Relaxed structures: TaNbP2

Biaxial strain was applied to TaNbP2 in the (010) plane. Positive strain is tensile. Indices refer to the conventional cell of the ordered crystal (Imm2). On the tetragonal axes of the simpler crystal in which Nb and Ta aren't told apart, (010) is of the type {100}. The atoms and the rest of the lattice relaxed, so that the only stress is the imposed one.

TaNbP2 (Imm2), relaxed in PBEsol (VASP):
{"group": "Imm2", "cell": {"a": 3.307, "b": 3.321, "c": 11.295}, "sites": [["Nb", "2a", 0, 0, 0.4999], ["P", "2a", 0, 0, 0.9173], ["P", "2b", 0, 0.5, 0.1674], ["Ta", "2b", 0, 0.5, 0.7502]]}

TaNbP2 (Imm2), -1% biaxial strain in the (010) plane, relaxed in PBEsol (VASP):
{"group": "Imm2", "cell": {"a": 3.274, "b": 3.349, "c": 11.182}, "sites": [["Nb", "2a", 0, 0, 0.4994], ["P", "2a", 0, 0, 0.9173], ["P", "2b", 0, 0.5, 0.1679], ["Ta", "2b", 0, 0.5, 0.7501]]}

TaNbP2 (Imm2), -1% biaxial strain in the (010) plane, relaxed in r2SCAN (VASP):
{"group": "Imm2", "cell": {"a": 3.291, "b": 3.363, "c": 11.315}, "sites": [["Nb", "2a", 0, 0, 0.4996], ["P", "2a", 0, 0, 0.9168], ["P", "2b", 0, 0.5, 0.1679], ["Ta", "2b", 0, 0.5, 0.7505]]}

TaNbP2 (Imm2), -2% biaxial strain in the (010) plane, relaxed in PBEsol (VASP):
{"group": "Imm2", "cell": {"a": 3.241, "b": 3.383, "c": 11.069}, "sites": [["Nb", "2a", 0, 0, 0.4989], ["P", "2a", 0, 0, 0.9172], ["P", "2b", 0, 0.5, 0.1686], ["Ta", "2b", 0, 0.5, 0.75]]}

TaNbP2 (Imm2), -2% biaxial strain in the (010) plane, relaxed in r2SCAN (VASP):
{"group": "Imm2", "cell": {"a": 3.257, "b": 3.392, "c": 11.201}, "sites": [["Nb", "2a", 0, 0, 0.4992], ["P", "2a", 0, 0, 0.9167], ["P", "2b", 0, 0.5, 0.1684], ["Ta", "2b", 0, 0.5, 0.7504]]}

TaNbP2 (Imm2), -3% biaxial strain in the (010) plane, relaxed in PBEsol (VASP):
{"group": "Imm2", "cell": {"a": 3.208, "b": 3.412, "c": 10.956}, "sites": [["Nb", "2a", 0, 0, 0.4983], ["P", "2a", 0, 0, 0.9172], ["P", "2b", 0, 0.5, 0.1693], ["Ta", "2b", 0, 0.5, 0.7499]]}

TaNbP2 (Imm2), -3% biaxial strain in the (010) plane, relaxed in PBE (GPAW):
{"group": "Imm2", "cell": {"a": 3.234, "b": 3.44, "c": 11.085}, "sites": [["Nb", "2a", 0, 0, 0.4985], ["P", "2a", 0, 0, 0.9172], ["P", "2b", 0, 0.5, 0.169], ["Ta", "2b", 0, 0.5, 0.7501]]}

TaNbP2 (Imm2), -3% biaxial strain in the (010) plane, relaxed in r2SCAN (VASP):
{"group": "Imm2", "cell": {"a": 3.224, "b": 3.423, "c": 11.087}, "sites": [["Nb", "2a", 0, 0, 0.4988], ["P", "2a", 0, 0, 0.9167], ["P", "2b", 0, 0.5, 0.169], ["Ta", "2b", 0, 0.5, 0.7502]]}

TaNbP2 (Imm2), -3% biaxial strain in the (010) plane, other dimensions held, relaxed in PBEsol (VASP):
{"group": "Imm2", "cell": {"a": 3.208, "b": 3.321, "c": 10.956}, "sites": [["Nb", "2a", 0, 0, 0.499], ["P", "2a", 0, 0, 0.9175], ["P", "2b", 0, 0.5, 0.1684], ["Ta", "2b", 0, 0.5, 0.7498]]}

TaNbP2 (Imm2), -3% biaxial strain in the (010) plane, other dimensions held, relaxed in r2SCAN (VASP):
{"group": "Imm2", "cell": {"a": 3.224, "b": 3.336, "c": 11.087}, "sites": [["Nb", "2a", 0, 0, 0.4993], ["P", "2a", 0, 0, 0.9169], ["P", "2b", 0, 0.5, 0.1682], ["Ta", "2b", 0, 0.5, 0.7503]]}
